Relaxed structures: VAl3

In VAl3, one V atom in 9 was replaced by Li or Pd. All runs used one cell of 36 atoms, in which the atoms and the lattice relaxed.

VAl3 (I4/mmm), relaxed in mBEEF (VASP):
{"group": "I4/mmm", "cell": {"a": 3.739, "c": 8.225}, "sites": [["Al", "2b", 0, 0, 0.5], ["Al", "4d", 0, 0.5, 0.25], ["V", "2a", 0, 0, 0]]}

Li substituting for V in VAl3 (I4/mmm), 1 in 9, relaxed in r2SCAN (our DFT code):
{"group": "I4/mmm", "cell": {"a": 11.286, "c": 8.243}, "sites": [["Al", "2b", 0, 0, 0.5], ["Al", "4d", 0, 0.5, 0.25], ["Al", "8h", 0.1685, 0.1685, 0], ["Al", "8j", 0, 0.3338, 0.5], ["Al", "16k", 0.1667, 0.3333, 0.25], ["Al", "16n", 0, 0.1686, 0.2521], ["Li", "2a", 0, 0, 0], ["V", "8h", 0.1657, 0.1657, 0.5], ["V", "8i", 0, 0.3324, 0]]}

Li substituting for V in VAl3 (I4/mmm), 1 in 9, relaxed in PBEsol (our DFT code):
{"group": "I4/mmm", "cell": {"a": 11.269, "c": 8.251}, "sites": [["Al", "2b", 0, 0, 0.5], ["Al", "4d", 0, 0.5, 0.25], ["Al", "8h", 0.1683, 0.1683, 0], ["Al", "8j", 0, 0.3338, 0.5], ["Al", "16k", 0.1667, 0.3333, 0.25], ["Al", "16n", 0, 0.1687, 0.2522], ["Li", "2a", 0, 0, 0], ["V", "8h", 0.1657, 0.1657, 0.5], ["V", "8i", 0, 0.3326, 0]]}

Li substituting for V in VAl3 (I4/mmm), 1 in 9, relaxed in r2SCAN+SOC (our DFT code):
{"group": "I4/mmm", "cell": {"a": 11.286, "c": 8.241}, "sites": [["Al", "2b", 0, 0, 0.5], ["Al", "4d", 0, 0.5, 0.25], ["Al", "8h", 0.1685, 0.1685, 0], ["Al", "8j", 0, 0.3338, 0.5], ["Al", "16k", 0.1666, 0.3334, 0.25], ["Al", "16n", 0, 0.1686, 0.2522], ["Li", "2a", 0, 0, 0], ["V", "8h", 0.1656, 0.1656, 0.5], ["V", "8i", 0, 0.3324, 0]]}

Li substituting for V in VAl3 (I4/mmm), 1 in 9, relaxed in mBEEF (VASP):
{"group": "I4/mmm", "cell": {"a": 11.279, "c": 8.22}, "sites": [["Al", "2b", 0, 0, 0.5], ["Al", "4d", 0, 0.5, 0.25], ["Al", "8h", 0.1687, 0.1687, 0], ["Al", "8j", 0, 0.3334, 0.5], ["Al", "16k", 0.1668, 0.3332, 0.25], ["Al", "16n", 0, 0.1685, 0.2521], ["Li", "2a", 0, 0, 0], ["V", "8h", 0.1654, 0.1654, 0.5], ["V", "8i", 0, 0.3323, 0]]}

Pd substituting for V in VAl3 (I4/mmm), 1 in 9, relaxed in r2SCAN (our DFT code):
{"group": "I4/mmm", "cell": {"a": 11.305, "c": 8.185}, "sites": [["Al", "2b", 0, 0, 0.5], ["Al", "4d", 0, 0.5, 0.25], ["Al", "8h", 0.1677, 0.1677, 0], ["Al", "8j", 0, 0.334, 0.5], ["Al", "16k", 0.1665, 0.3335, 0.25], ["Al", "16n", 0, 0.1691, 0.2507], ["Pd", "2a", 0, 0, 0], ["V", "8h", 0.1645, 0.1645, 0.5], ["V", "8i", 0, 0.3355, 0]]}

Pd substituting for V in VAl3 (I4/mmm), 1 in 9, relaxed in PBEsol (our DFT code):
{"group": "I4/mmm", "cell": {"a": 11.287, "c": 8.191}, "sites": [["Al", "2b", 0, 0, 0.5], ["Al", "4d", 0, 0.5, 0.25], ["Al", "8h", 0.1675, 0.1675, 0], ["Al", "8j", 0, 0.3338, 0.5], ["Al", "16k", 0.1665, 0.3335, 0.25], ["Al", "16n", 0, 0.1692, 0.2507], ["Pd", "2a", 0, 0, 0], ["V", "8h", 0.1644, 0.1644, 0.5], ["V", "8i", 0, 0.3358, 0]]}

Pd substituting for V in VAl3 (I4/mmm), 1 in 9, relaxed in r2SCAN+SOC (our DFT code):
{"group": "I4/mmm", "cell": {"a": 11.304, "c": 8.185}, "sites": [["Al", "2b", 0, 0, 0.5], ["Al", "4d", 0, 0.5, 0.25], ["Al", "8h", 0.1676, 0.1676, 0], ["Al", "8j", 0, 0.334, 0.5], ["Al", "16k", 0.1664, 0.3336, 0.25], ["Al", "16n", 0, 0.1691, 0.2507], ["Pd", "2a", 0, 0, 0], ["V", "8h", 0.1645, 0.1645, 0.5], ["V", "8i", 0, 0.3355, 0]]}

Pd substituting for V in VAl3 (I4/mmm), 1 in 9, relaxed in mBEEF (VASP):
{"group": "I4/mmm", "cell": {"a": 11.291, "c": 8.165}, "sites": [["Al", "2b", 0, 0, 0.5], ["Al", "4d", 0, 0.5, 0.25], ["Al", "8h", 0.1673, 0.1673, 0], ["Al", "8j", 0, 0.3339, 0.5], ["Al", "16k", 0.1666, 0.3334, 0.25], ["Al", "16n", 0, 0.1689, 0.2508], ["Pd", "2a", 0, 0, 0], ["V", "8h", 0.1643, 0.1643, 0.5], ["V", "8i", 0, 0.335, 0]]}
